Mg2Ni3Ga (R-3m)

The starting structure is that of Mg2Ni3Si (R-3m), with Si replaced by Ga.

PBEsol: plane-wave DFT (VASP), gave the structure
SevenNet-l3i5: machine-learned potential, relaxed for itself

Computing times, on virtual CPUs of a shared server
Method | k-points | One run
PBEsol (VASP) | 9×9×9 | 3.8 min on 1 CPU
r2SCAN (VASP) | 9×9×9 | 15 min on 2 CPUs
SevenNet-l3i5 | n/a | under 1 s on 1 CPU
One run is the wall time to compute the 6-atom cell from scratch, at fixed geometry with those k-points, plus any analysis of its bands, orbitals and charges, which differs between methods.

The density of states is a broadened average over interpolated bands, and can be 20% or more from the value at the Fermi level itself. The properties listed below are for a state with no moment on Ni. The k-mesh alone can make changes of about 3% in the density of states, so its trend here is hardly resolved.

{"space_group": "R-3m (No. 166, hexagonal axes)", "abc_angstrom": [4.958, 4.958, 11.367], "angles": [90, 90, 120], "sites": [["Mg", "6c", 0, 0, 0.1235], ["Ni", "9e", 0, 0.5, 0], ["Ga", "3b", 0, 0, 0.5]]}

At 0 K, SevenNet-l3i5 finds no imaginary vibration in a supercell of 48 atoms.

Method | Formation energy (eV/atom) | Volume per atom (Å³) | Bulk modulus (GPa) | Density of states at E_F (states/eV per atom)
PBEsol | −0.365 | 13.45 | n/a | 0.47
SevenNet-l3i5 | −0.370 | 13.93 | 113 | n/a

It has no band gap in PBEsol, and the states at the Fermi level are mainly Ni d.